Computed properties of NbRhAu (I4mm)

The starting structure is a calculated one from the Alexandria database (agm001837835).

Method
Our DFT code relaxed the cell in r2SCAN, with our DFT code's soft PAW datasets, plane waves to 500 eV, Gaussian smearing of 0.1 eV. That geometry also served for the hybrid HSE06 (our DFT code). A copy was also relaxed with PBEsol (our DFT code) and the machine-learned potential PET-MAD-S 1.6.

Computing times, on virtual CPUs of a shared AMD EPYC server
Method | k-points | One run
r2SCAN (our DFT code) | 11×11×11 | 42 s on 1 CPU
r2SCAN (VASP) | 11×11×11 | not given
PBEsol (our DFT code) | 11×11×11 | 30 s on 1 CPU
OFR2 (VASP) | 11×11×11 | not given
mBEEF (VASP) | 11×11×11 | not given
r2SCAN+D3(BJ) (our DFT code) | 11×11×11 | 28 s on 1 CPU
HSE06 (our DFT code) | 10×10×10 | 55 s on 4 CPUs
PET-MAD-S 1.6 | n/a | under 1 s on 1 CPU
One run is the wall time to compute the 3-atom cell from scratch, at fixed geometry with those k-points, plus any analysis of its bands, orbitals and charges, which differs between methods.

The Fermi velocity is from interpolated bands, which at times puts it 10 to 20% too low. HSE06 tends to make a metal's bands too wide and its moments too large, so a GGA is often nearer to measurement. The density of states is a broadened average over interpolated bands, and can be 20% or more from the value at the Fermi level itself.

Structure
The crystal is tetragonal (I4mm). Its primitive cell in JSON:
{"lattice_angstrom": [[3.3729, 0.0, 0.0], [0.0, 3.3729, 0.0], [1.6865, -1.6865, 4.3217]], "species": ["Nb", "Rh", "Au"], "fractional": [[0.9998, 0.0002, 0.0003], [0.6425, 0.3575, 0.715], [0.3215, 0.6785, 0.3571]]}

Properties
Property | r2SCAN | HSE06 | PBEsol | PET-MAD-S 1.6
Formation energy (eV/atom) | −0.359 | n/a | −0.332 | −0.374
Volume per atom (Å³) | 16.39 | n/a | 16.05 | 16.41
Density of states at E_F (states/eV per atom) | 0.58 | 0.48 | 0.65 | n/a
Highest phonon at Γ (cm⁻¹) | n/a | n/a | 204 | 205
Mean Fermi velocity (10⁵ m/s) | 3.9 | 4.4 | 3.4 | n/a

It has no band gap in r2SCAN, and the states at the Fermi level are mainly Nb d and Rh d. It has none in HSE06 either.

Stability
At 0 K, PBEsol finds it unstable against strain.